V2Pt2S6TeSe (Cm)

This crystal was derived from NbPtS3Se (Pm; itself made from PtS2 by substitution) by replacing 50% of the Se by Te in an ordered pattern, then replacing Nb by V.

Method
The geometry is from PBEsol (our DFT code, 420 eV cutoff) under symmetry constraints. Single-point runs followed with the hybrid HSE06 (our DFT code), r2SCAN (GPAW) and mTASK (VASP).

Computing times, on virtual CPUs of a shared AMD EPYC server
Method | k-points | One run
PBEsol (our DFT code) | 6×6×6 | 3.6 min on 1 CPU
r2SCAN (GPAW) | 6×6×6 | not given
mTASK (VASP) | 6×6×6 | not given
HSEsol (our DFT code) | 3×3×3 | 2.4 min on 2 CPUs
HSE06 (our DFT code) | 6×6×6 | 3 min on 16 CPUs
PBEsol+DMFT (w2dynamics) | 6×6×6 | not given
One run is the wall time to compute the 12-atom cell from scratch, at fixed geometry with those k-points, plus any analysis of its bands, orbitals and charges, which differs between methods. DMFT's k-points and times are for primitive cells, which can have fewer atoms, and one run covers its bands and all the iterations of its loop.

The formation energy's elemental references include the S8 molecule. HSE06 tends to make a metal's bands too wide and its moments too large, so a GGA is often nearer to measurement. mTASK is a more strongly nonlocal form of the meta-GGA TASK, made for the gaps of low-dimensional materials. The density of states is a broadened average over interpolated bands, and can be 20% or more from the value at the Fermi level itself. The spins were started parallel, and another order may lie lower.

Structure
Monoclinic, Cm (No. 8), with a = 10.895 Å, b = 6.988 Å, c = 8.027 Å, β = 132.6°
S 4b (0.0363, 0.253, 0.828), 2a (0.6554, 0, 0.628), 2a (0.2161, 0, 0.664), 4b (0.4770, 0.255, 0.168)
Te 2a (0.2966, 0, 0.333)
Se 2a (0.8151, 0, 0.355)
V 4b (0.2560, 0.282, 0.535)
Pt 2a (0.9693, 0, 0.955), 2a (0.5089, 0, 0.004)

Properties
Method | Formation energy (eV/atom) | Spin moment per atom (μB) | Volume per atom (Å³) | Density of states within 0.4 eV of E_F (states/eV per atom)
PBEsol | −0.576 | 0.17 | 18.73 | 0.38
HSE06 | n/a | 0.21 | n/a | 0.21
r2SCAN | n/a | 0.19 | n/a | 0.26
mTASK | n/a | 0.19 | n/a | 0.25

It has no band gap in PBEsol. It has none in HSE06 either. The machine-learned potential SevenNet-l3i5 has no result, as it relaxes the parent to another structure. Dynamical mean-field theory (PBEsol+DMFT in w2dynamics; U = 4.9 eV and J = 0.64 eV on V d; a static U of 3 eV on S p and 3 eV on Se p and 2 eV on Te p) describes the paramagnet at 600 K. Such results depend on U and J, and some true Mott insulators stay metals. The paramagnet is a metal whose quasiparticles are damped, so its mass enhancement is rough. It has a mass enhancement of 2.2 and unscreened d moments of up to 1.0 μB.